Relaxed structures: In12Al11GeP20Sb4

A second Ge atom was put on Al sites at different distances from the first, in Ge-doped In3Al3P5Sb. All runs used one cell of 48 atoms, in which the atoms and the lattice relaxed.

In12Al11GeP20Sb4 (P3m1), relaxed in r2SCAN:
{"group": "P3m1", "cell": {"a": 8.181, "c": 20.275}, "sites": [["Al", "1b", "1/3", "2/3", 0.1655], ["Al", "1b", "1/3", "2/3", 0.6726], ["Al", "3d", 0.3332, 0.1666, 0.6725], ["Al", "3d", 0.3358, 0.1679, 0.1646], ["Al", "3d", 0.5012, 0.0024, 0.3161], ["Ge", "1a", 0, 0, 0.3142], ["In", "1a", 0, 0, 0.8338], ["In", "1c", "2/3", "1/3", 0.0026], ["In", "1c", "2/3", "1/3", 0.5132], ["In", "3d", 0.0004, 0.5002, 0.8335], ["In", "3d", 0.1668, 0.3335, 0.0043], ["In", "3d", 0.1671, 0.3342, 0.5131], ["P", "1a", 0, 0, 0.9595], ["P", "1b", "1/3", "2/3", 0.2832], ["P", "1b", "1/3", "2/3", 0.7886], ["P", "1c", "2/3", "1/3", 0.1286], ["P", "1c", "2/3", "1/3", 0.6386], ["P", "3d", 0.0009, 0.5004, 0.9589], ["P", "3d", 0.1666, 0.3332, 0.1311], ["P", "3d", 0.1668, 0.3336, 0.6387], ["P", "3d", 0.3333, 0.1666, 0.7888], ["P", "3d", 0.3466, 0.1733, 0.2816], ["Sb", "1a", 0, 0, 0.4478], ["Sb", "3d", 0.5003, 0.0006, 0.4474]]}

In12Al11GeP20Sb4 (P3m1), relaxed in PBEsol:
{"group": "P3m1", "cell": {"a": 8.14, "c": 20.237}, "sites": [["Al", "1b", "1/3", "2/3", 0.165], ["Al", "1b", "1/3", "2/3", 0.6732], ["Al", "3d", 0.3334, 0.1667, 0.6728], ["Al", "3d", 0.3361, 0.1681, 0.1641], ["Al", "3d", 0.5013, 0.0026, 0.315], ["Ge", "1a", 0, 0, 0.3135], ["In", "1a", 0, 0, 0.8342], ["In", "1c", "2/3", "1/3", 0.0025], ["In", "1c", "2/3", "1/3", 0.5135], ["In", "3d", 0.0004, 0.5002, 0.8339], ["In", "3d", 0.1667, 0.3335, 0.5143], ["In", "3d", 0.1668, 0.3335, 0.0044], ["P", "1a", 0, 0, 0.9595], ["P", "1b", "1/3", "2/3", 0.2829], ["P", "1b", "1/3", "2/3", 0.7892], ["P", "1c", "2/3", "1/3", 0.1281], ["P", "1c", "2/3", "1/3", 0.6386], ["P", "3d", 0.0009, 0.5005, 0.9589], ["P", "3d", 0.1666, 0.3331, 0.1308], ["P", "3d", 0.1669, 0.3339, 0.6394], ["P", "3d", 0.3334, 0.1667, 0.7892], ["P", "3d", 0.3458, 0.1729, 0.2811], ["Sb", "1a", 0, 0, 0.4475], ["Sb", "3d", 0.0004, 0.5002, 0.4469]]}

In6Al5GeP10Sb2 (Cm), close pair, relaxed in r2SCAN:
{"group": "Cm", "cell": {"a": 14.224, "b": 8.209, "c": 20.191, "beta": 90.05}, "sites": [["Al", "2a", 0.1664, 0.5, 0.8333], ["Al", "2a", 0.1669, 0.5, 0.3282], ["Al", "2a", 0.1671, 0, 0.3275], ["Al", "2a", 0.3348, 0.5, 0.6831], ["Al", "4b", 0.082, 0.2488, 0.6845], ["Al", "4b", 0.4168, 0.2522, 0.834], ["Al", "4b", 0.4171, 0.2494, 0.3278], ["Ge", "2a", 0.1643, 0, 0.8382], ["Ge", "2a", 0.3325, 0, 0.6883], ["In", "2a", 0.0032, 0.5, 0.4886], ["In", "2a", 0.3333, 0, 0.1658], ["In", "2a", 0.3333, 0.5, 0.1674], ["In", "2a", 0.4983, 0.5, 0.4869], ["In", "2a", 0.4995, 0.5, 0.9976], ["In", "2a", 0.4998, 0, 0.9949], ["In", "4b", 0.0836, 0.2506, 0.1664], ["In", "4b", 0.2501, 0.2511, 0.9955], ["In", "4b", 0.2506, 0.2466, 0.4875], ["P", "2a", 0.0003, 0, 0.3611], ["P", "2a", 0.0006, 0.5, 0.3622], ["P", "2a", 0.1572, 0, 0.7201], ["P", "2a", 0.1667, 0.5, 0.7159], ["P", "2a", 0.1668, 0.5, 0.2115], ["P", "2a", 0.1668, 0, 0.2106], ["P", "2a", 0.3329, 0.5, 0.0415], ["P", "2a", 0.3331, 0, 0.0395], ["P", "2a", 0.4947, 0.5, 0.8712], ["P", "2a", 0.4994, 0, 0.8677], ["P", "4b", 0.0836, 0.251, 0.0403], ["P", "4b", 0.2504, 0.2496, 0.3614], ["P", "4b", 0.2518, 0.2576, 0.8683], ["P", "4b", 0.417, 0.2493, 0.2109], ["P", "4b", 0.4201, 0.2604, 0.7173], ["Sb", "2a", 0.3318, 0.5, 0.5516], ["Sb", "2a", 0.3361, 0, 0.5539], ["Sb", "4b", 0.0842, 0.2461, 0.5528]]}

In6Al5GeP10Sb2 (Cm), close pair, relaxed in PBEsol:
{"group": "Cm", "cell": {"a": 14.152, "b": 8.168, "c": 20.14, "beta": 90.08}, "sites": [["Al", "2a", 0.1663, 0.5, 0.8339], ["Al", "2a", 0.1669, 0.5, 0.3277], ["Al", "2a", 0.1671, 0, 0.3271], ["Al", "2a", 0.3345, 0.5, 0.6843], ["Al", "4b", 0.082, 0.2485, 0.6859], ["Al", "4b", 0.4165, 0.2524, 0.8347], ["Al", "4b", 0.4172, 0.2493, 0.3275], ["Ge", "2a", 0.1642, 0, 0.8395], ["Ge", "2a", 0.3317, 0, 0.6894], ["In", "2a", 0.0046, 0.5, 0.4878], ["In", "2a", 0.3333, 0, 0.1653], ["In", "2a", 0.3334, 0.5, 0.1669], ["In", "2a", 0.4972, 0.5, 0.4863], ["In", "2a", 0.4993, 0.5, 0.9974], ["In", "2a", 0.4998, 0, 0.9947], ["In", "4b", 0.0836, 0.2507, 0.1658], ["In", "4b", 0.25, 0.2512, 0.9952], ["In", "4b", 0.2511, 0.2446, 0.4865], ["P", "2a", 0.0004, 0, 0.3607], ["P", "2a", 0.0008, 0.5, 0.3618], ["P", "2a", 0.1579, 0, 0.7209], ["P", "2a", 0.1664, 0.5, 0.716], ["P", "2a", 0.1667, 0, 0.2101], ["P", "2a", 0.1668, 0.5, 0.211], ["P", "2a", 0.3328, 0.5, 0.0414], ["P", "2a", 0.3331, 0, 0.0394], ["P", "2a", 0.4946, 0.5, 0.8713], ["P", "2a", 0.4993, 0, 0.8677], ["P", "4b", 0.0835, 0.2509, 0.0401], ["P", "4b", 0.2505, 0.2497, 0.3608], ["P", "4b", 0.2516, 0.257, 0.8683], ["P", "4b", 0.417, 0.2492, 0.2105], ["P", "4b", 0.4193, 0.2592, 0.7175], ["Sb", "2a", 0.3307, 0.5, 0.5521], ["Sb", "2a", 0.3376, 0, 0.5547], ["Sb", "4b", 0.0848, 0.2449, 0.5534]]}

In6Al5GeP10Sb2 (P3m1), middle pair, relaxed in r2SCAN:
{"group": "P3m1", "cell": {"a": 8.21, "c": 20.199}, "sites": [["Al", "1c", "2/3", "1/3", 0.6723], ["Al", "3d", 0.1654, 0.3308, 0.1657], ["Al", "3d", 0.1665, 0.333, 0.6722], ["Al", "3d", 0.3297, 0.1648, 0.3158], ["Ge", "1b", "1/3", "2/3", 0.3133], ["Ge", "1c", "2/3", "1/3", 0.1628], ["In", "1a", 0, 0, 0.0031], ["In", "1a", 0, 0, 0.5117], ["In", "1b", "1/3", "2/3", 0.8331], ["In", "3d", 0.0001, 0.5001, 0.5126], ["In", "3d", 0.0009, 0.5004, 0.0044], ["In", "3d", 0.3339, 0.1669, 0.8336], ["P", "1a", 0, 0, 0.1294], ["P", "1a", 0, 0, 0.6379], ["P", "1b", "1/3", "2/3", 0.9592], ["P", "1c", "2/3", "1/3", 0.2824], ["P", "1c", "2/3", "1/3", 0.7889], ["P", "3d", 0.0105, 0.5053, 0.1316], ["P", "3d", 0.1596, 0.3192, 0.2824], ["P", "3d", 0.1664, 0.3328, 0.789], ["P", "3d", 0.3344, 0.1672, 0.9597], ["P", "3d", 0.5, 0, 0.6387], ["Sb", "1b", "1/3", "2/3", 0.4472], ["Sb", "3d", 0.3345, 0.1673, 0.4473]]}

In6Al5GeP10Sb2 (P3m1), middle pair, relaxed in PBEsol:
{"group": "P3m1", "cell": {"a": 8.17, "c": 20.141}, "sites": [["Al", "1c", "2/3", "1/3", 0.6728], ["Al", "3d", 0.1655, 0.331, 0.1651], ["Al", "3d", 0.1663, 0.3327, 0.6724], ["Al", "3d", 0.3305, 0.1653, 0.3142], ["Ge", "1b", "1/3", "2/3", 0.3124], ["Ge", "1c", "2/3", "1/3", 0.1616], ["In", "1a", 0, 0, 0.0033], ["In", "1a", 0, 0, 0.5119], ["In", "1b", "1/3", "2/3", 0.8334], ["In", "3d", 0.0004, 0.5002, 0.5137], ["In", "3d", 0.001, 0.5005, 0.0047], ["In", "3d", 0.3339, 0.1669, 0.8342], ["P", "1a", 0, 0, 0.1294], ["P", "1a", 0, 0, 0.6378], ["P", "1b", "1/3", "2/3", 0.9593], ["P", "1c", "2/3", "1/3", 0.2816], ["P", "1c", "2/3", "1/3", 0.7895], ["P", "3d", 0.0099, 0.5049, 0.1316], ["P", "3d", 0.1603, 0.3206, 0.2823], ["P", "3d", 0.1663, 0.3326, 0.7894], ["P", "3d", 0.3344, 0.1672, 0.9599], ["P", "3d", 0.5001, 0.0002, 0.6393], ["Sb", "1b", "1/3", "2/3", 0.4468], ["Sb", "3d", 0.3353, 0.1677, 0.4466]]}

In6Al5GeP10Sb2 (Cm), far pair, relaxed in r2SCAN:
{"group": "Cm", "cell": {"a": 14.211, "b": 8.211, "c": 20.22, "beta": 90.02}, "sites": [["Al", "2a", 0.1652, 0, 0.6846], ["Al", "2a", 0.3334, 0, 0.327], ["Al", "2a", 0.3334, 0, 0.8345], ["Al", "2a", 0.3343, 0.5, 0.835], ["Al", "4b", 0.0824, 0.2484, 0.8354], ["Al", "4b", 0.0836, 0.2491, 0.3271], ["Al", "4b", 0.417, 0.252, 0.6833], ["Ge", "2a", 0.1662, 0.5, 0.6853], ["Ge", "2a", 0.333, 0.5, 0.3314], ["In", "2a", 0.0024, 0.5, 0.4866], ["In", "2a", 0.1665, 0.5, 0.1669], ["In", "2a", 0.1671, 0, 0.166], ["In", "2a", 0.4991, 0.5, 0.4871], ["In", "2a", 0.4997, 0.5, 0.9973], ["In", "2a", 0.4998, 0, 0.9966], ["In", "4b", 0.25, 0.2501, 0.9956], ["In", "4b", 0.25, 0.2454, 0.4869], ["In", "4b", 0.4166, 0.2498, 0.1672], ["P", "2a", 0.0004, 0.5, 0.3606], ["P", "2a", 0.0053, 0, 0.3616], ["P", "2a", 0.1671, 0.5, 0.0408], ["P", "2a", 0.1671, 0, 0.0404], ["P", "2a", 0.3333, 0.5, 0.213], ["P", "2a", 0.3333, 0, 0.2109], ["P", "2a", 0.3334, 0, 0.7167], ["P", "2a", 0.3394, 0.5, 0.7177], ["P", "2a", 0.4997, 0.5, 0.8711], ["P", "2a", 0.4999, 0, 0.8693], ["P", "4b", 0.0796, 0.24, 0.7183], ["P", "4b", 0.0836, 0.2494, 0.2107], ["P", "4b", 0.2474, 0.2405, 0.3613], ["P", "4b", 0.2498, 0.2502, 0.8685], ["P", "4b", 0.4162, 0.2501, 0.0413], ["Sb", "2a", 0.1648, 0, 0.5534], ["Sb", "2a", 0.1696, 0.5, 0.5512], ["Sb", "4b", 0.4171, 0.2483, 0.5516]]}

In6Al5GeP10Sb2 (Cm), far pair, relaxed in PBEsol:
{"group": "Cm", "cell": {"a": 14.141, "b": 8.169, "c": 20.178, "beta": 90.02}, "sites": [["Al", "2a", 0.1652, 0, 0.6858], ["Al", "2a", 0.3332, 0, 0.3266], ["Al", "2a", 0.3334, 0, 0.8351], ["Al", "2a", 0.3344, 0.5, 0.8355], ["Al", "4b", 0.0824, 0.2483, 0.836], ["Al", "4b", 0.0836, 0.2489, 0.3269], ["Al", "4b", 0.417, 0.2521, 0.6844], ["Ge", "2a", 0.1661, 0.5, 0.6861], ["Ge", "2a", 0.3331, 0.5, 0.3314], ["In", "2a", 0, 0, 0.4863], ["In", "2a", 0.002, 0.5, 0.4854], ["In", "2a", 0.1667, 0.5, 0.1667], ["In", "2a", 0.167, 0, 0.1657], ["In", "2a", 0.4997, 0.5, 0.9974], ["In", "2a", 0.4998, 0, 0.9967], ["In", "4b", 0.2498, 0.246, 0.4855], ["In", "4b", 0.25, 0.2501, 0.9956], ["In", "4b", 0.4165, 0.2501, 0.1669], ["P", "2a", 0.0002, 0.5, 0.3599], ["P", "2a", 0.0051, 0, 0.3612], ["P", "2a", 0.167, 0, 0.0404], ["P", "2a", 0.1671, 0.5, 0.0408], ["P", "2a", 0.3333, 0, 0.2104], ["P", "2a", 0.3333, 0.5, 0.2128], ["P", "2a", 0.3335, 0, 0.7169], ["P", "2a", 0.3389, 0.5, 0.718], ["P", "2a", 0.4997, 0.5, 0.8714], ["P", "2a", 0.5, 0, 0.8697], ["P", "4b", 0.0799, 0.2409, 0.7186], ["P", "4b", 0.0835, 0.2494, 0.2103], ["P", "4b", 0.2476, 0.2412, 0.3605], ["P", "4b", 0.2498, 0.2502, 0.8688], ["P", "4b", 0.4161, 0.25, 0.0413], ["Sb", "2a", 0.1657, 0, 0.554], ["Sb", "2a", 0.1692, 0.5, 0.5515], ["Sb", "4b", 0.4169, 0.2486, 0.552]]}
